Computed properties of BaAg2Al (Cmcm)

This crystal was modelled from BaZn2Al (Cmcm) by replacing Zn by Ag.

How was it computed?
Structure relaxed by PBEsol in the program VASP. Relaxed separately: the machine-learned potential MACE-MPA-0 and BEEF-vdW (VASP).

Computing times, on virtual CPUs of a shared Intel Xeon server
Method | k-points | One run
PBEsol (VASP) | 9×9×5 | not given
BEEF-vdW (VASP) | 9×9×5 | not given
r2SCAN (GPAW) | 9×9×5 | 5.6 min on 8 CPUs
MACE-MPA-0 | n/a | under 1 s on 1 CPU
One run is the wall time to compute the 8-atom cell from scratch, at fixed geometry with those k-points, plus any analysis of its bands, orbitals and charges, which differs between methods.

BEEF-vdW is a GGA with nonlocal correlation for dispersion forces, fitted with surface chemistry in mind. The density of states is a broadened average over interpolated bands, and can be 20% or more from the value at the Fermi level itself.

Where are the atoms?
The crystal is orthorhombic (Cmcm). Its primitive cell in POSCAR format:
BaAg2Al
1.0
2.1758 -6.1195 0
2.1758 6.1195 0
0 0 7.5138
Al Ag Ba
2 4 2
Direct
0.2271 0.7729 0.25
0.7729 0.2271 0.75
0.6783 0.3217 0.0626
0.3217 0.6783 0.9374
0.3217 0.6783 0.5626
0.6783 0.3217 0.4374
0.9507 0.0493 0.25
0.0493 0.9507 0.75

What does the calculation predict?
Property | Method and value
Formation energy (eV/atom) | PBEsol gives −0.205, MACE-MPA-0 gives −0.228, BEEF-vdW gives −0.191
Volume per atom (Å³) | PBEsol gives 25.01, MACE-MPA-0 gives 26.94, BEEF-vdW gives 26.95
Density of states at E_F (states/eV per atom) | PBEsol gives 0.65, BEEF-vdW gives 0.70

It has no band gap in PBEsol.

What is known of its stability?
At 0 K, MACE-MPA-0 finds almost no stiffness against one strain.